Relaxed structures: XeF3

In XeF3, every Xe atom was replaced by Kr or Rn. Each began in the structure of XeF3, and the atoms and the lattice relaxed within its symmetry.

XeF3 (P21/c), unstable to distortion according to a learned potential, relaxed in r2SCAN+D3(BJ):
{"group": "P2_1/c", "cell": {"a": 6.409, "b": 7.328, "c": 6.248, "beta": 92.81}, "sites": [["F", "4e", 0.1748, 0.6879, 0.6609], ["F", "4e", 0.2175, 0.0981, 0.5264], ["F", "4e", 0.4952, 0.0871, 0.2024], ["Xe", "2a", 0, 0, 0], ["Xe", "2d", 0.5, 0, 0.5]]}

XeF3 (P21/c), unstable to distortion according to a learned potential, relaxed in rVV10:
{"group": "P2_1/c", "cell": {"a": 6.429, "b": 7.289, "c": 6.227, "beta": 92.29}, "sites": [["F", "4e", 0.1769, 0.6908, 0.6688], ["F", "4e", 0.2134, 0.1027, 0.5328], ["F", "4e", 0.493, 0.0909, 0.1952], ["Xe", "2a", 0, 0, 0], ["Xe", "2d", 0.5, 0, 0.5]]}

KrF3 (P21/c), relaxed in rVV10:
{"group": "P2_1/c", "cell": {"a": 6.133, "b": 7.138, "c": 5.991, "beta": 91.06}, "sites": [["F", "4e", 0.1645, 0.6893, 0.6659], ["F", "4e", 0.2181, 0.1117, 0.5304], ["F", "4e", 0.4916, 0.5853, 0.3036], ["Kr", "2a", 0, 0, 0], ["Kr", "2d", 0.5, 0, 0.5]]}

RnF3 (P21/c), relaxed in rVV10:
{"group": "P2_1/c", "cell": {"a": 6.547, "b": 7.314, "c": 6.307, "beta": 92.72}, "sites": [["F", "4e", 0.1872, 0.6933, 0.6745], ["F", "4e", 0.2064, 0.0996, 0.5357], ["F", "4e", 0.4832, 0.0962, 0.189], ["Rn", "2a", 0, 0, 0], ["Rn", "2d", 0.5, 0, 0.5]]}

RnF3 (P21/c), held on the lattice of XeF3, relaxed in r2SCAN+D3(BJ):
{"group": "P2_1/c", "cell": {"a": 6.413, "b": 7.33, "c": 6.249, "beta": 92.82}, "sites": [["F", "4e", 0.1868, 0.6919, 0.6688], ["F", "4e", 0.205, 0.0964, 0.5301], ["F", "4e", 0.4862, 0.093, 0.1921], ["Rn", "2a", 0, 0, 0], ["Rn", "2d", 0.5, 0, 0.5]]}

RnF3 (P21/c), held on the lattice of XeF3, relaxed in rVV10:
{"group": "P2_1/c", "cell": {"a": 6.429, "b": 7.29, "c": 6.227, "beta": 92.28}, "sites": [["F", "4e", 0.1884, 0.6954, 0.675], ["F", "4e", 0.2008, 0.1001, 0.5361], ["F", "4e", 0.4828, 0.0968, 0.1855], ["Rn", "2a", 0, 0, 0], ["Rn", "2d", 0.5, 0, 0.5]]}
